RbAlAsH (P3m1)

The starting structure is a calculated one, made by putting other elements into a structure from the Materials Project or the Crystallography Open Database and relaxing it with the learned potential PET-OMat.

How was it computed?
r2SCAN: meta-GGA DFT (VASP), gave the structure
G0W0@HSE06: many-body GW (VASP), at the r2SCAN geometry

Computing times, on virtual CPUs of a shared Intel Xeon server
Method | k-points | One run
r2SCAN (VASP) | 8×8×5 | not given
MS2 (GPAW) | 8×8×5 | 2.2 min on 2 CPUs
DD-r2SCANH (VASP) | 4×4×3 | not given
HSE06 (VASP) | 4×4×3 | not given
G0W0@HSE06 (VASP) | 4×4×2 | not given
evGW@r2SCAN (VASP) | 4×4×2 | not given
RPA@r2SCAN (VASP) | n/a | not given
One run is the wall time to compute the 4-atom cell from scratch, at fixed geometry with those k-points, plus any analysis of its bands, orbitals and charges, which differs between methods. One run of DD-r2SCANH (VASP) leaves out the run for its permittivity. Semilocal runs correct the energies, forces and stresses of HSE06 (VASP) for a coarse k-mesh, and a single run's time leaves them out. The RPA's time for a cell covers about twenty starts of its program, on the primitive cell and several k-meshes, which count as one run.

The G0W0@HSE06 gap is rough, as its basis and k-mesh aren't fully converged. A mobility here is the drift mobility that phonons alone allow, with no impurities, defects or alloy disorder; a Hall mobility can be 0.6 to 2 times that. It is from the Boltzmann equation at the r2SCAN geometry, with bands fitted to a separate HSE06 run and spin–orbit coupling added. The phonons and couplings are PBEsol's, as the program for them takes no meta-GGA. The phonons are adjusted to match the speeds of sound and zone-centre vibrations of r2SCAN (VASP), and PBEsol's permittivity is lowered by a rule tuned to measured ones. In tests with r2SCAN the mobility was 0.7 to 1.2 times the highest measured one for the purest crystals (Si, Ge, GaAs and InP). Across 33 crystals this ratio was typically 1.3, as it was with PBEsol, and between 0.8 and 5 in four cases out of five. A change of under about 10% can be numerical. For electrons, two kinds of valley lie so close in energy that HSE06's usual error could change the mobility greatly.

Where are the atoms?
The crystal is trigonal, P3m1 (No. 156), with a = 4.103 Å, c = 6.304 Å. Its sites are H 1b (1/3, 2/3, 0.205); Al 1b (1/3, 2/3, 0.466); As 1c (2/3, 1/3, 0.586); Rb 1a (0, 0, 0.002).

What does the calculation predict?
Property | Method and value
Band gap (eV) | r2SCAN gives 2.58, G0W0@HSE06 gives 3.57
Formation energy (eV/atom) | r2SCAN gives −0.586
Volume per atom (Å³) | r2SCAN gives 22.98
Electron mobility at 300 K (mean over directions), in cm²/(V s) | r2SCAN gives 258

In r2SCAN the gap is direct; the valence edge is mainly As p; the conduction edge is mainly As s and Al s. evGW@r2SCAN tends to overestimate gaps. The self-consistent evGW@r2SCAN in the program VASP gives a band gap of 3.73 eV.

What is known of its stability?
At 0 K, r2SCAN finds no imaginary vibration at the zone centre. The RPA's numerical error is about 5 meV per atom in a crystal with a clear gap and 15 in one without, or at times three times that, so it doesn't resolve smaller differences. In RPA@r2SCAN (VASP), at the r2SCAN geometry, this crystal's formation energy from the elements is −0.600 eV/atom.